Computed properties of GeSc2HfO6 (P-6m2)

This crystal was derived from CdGa2HfO6 (P-6m2; itself made from YScO3 by substitution) by replacing Ga by Sc, then replacing Cd by Ge.

We optimised the atoms and lattice with plane-wave r2SCAN in VASP, keeping the symmetry. For comparison we relaxed it with the machine-learned potential SevenNet-l3i5.

Computing times, on virtual CPUs of a shared Intel Xeon server
Method | k-points | One run
r2SCAN (VASP) | 10×10×3 | not given
r2SCAN (GPAW) | 10×10×3 | 10 min on 8 CPUs
r2SCAN+rVV10 (VASP) | 10×10×3 | not given
SevenNet-l3i5 | n/a | under 1 s on 1 CPU
One run is the wall time to compute the 10-atom cell from scratch, at fixed geometry with those k-points, plus any analysis of its bands, orbitals and charges, which differs between methods.

A machine-learned potential finds that this structure, once disturbed, distorts and gains at least 88 meV per atom. The density of states is a broadened average over interpolated bands, and can be 20% or more from the value at the Fermi level itself.

The crystal is hexagonal (P-6m2). Its primitive cell in extended XYZ format, in Å:
10
Lattice="3.4483 0 0 -1.7241 2.9863 0 0 0 12.2127" pbc="T T T"
O 1.724 0.995 4.052
O 1.724 0.995 8.161
O 0 0 6.106
O 0 0 0
O 0 1.991 2.166
O 0 1.991 10.047
Sc 0 0 2.956
Sc 0 0 9.257
Ge 0 1.991 0
Hf 1.724 0.995 6.106

Property | Method and value
Formation energy (eV/atom) | r2SCAN gives −2.988, SevenNet-l3i5 gives −2.730
Volume per atom (Å³) | r2SCAN gives 12.58, SevenNet-l3i5 gives 13.02
Bulk modulus (GPa) | SevenNet-l3i5 gives 138
Density of states at E_F (states/eV per atom) | r2SCAN gives 0.18

It has no band gap in r2SCAN, and the states at the Fermi level are mainly O p, Hf d and Ge s. The hybrid HSE06 in the program VASP has no result, as it failed a test of convergence.

At 0 K, SevenNet-l3i5 finds it unstable, with imaginary vibration at the zone centre (down to 137i cm⁻¹).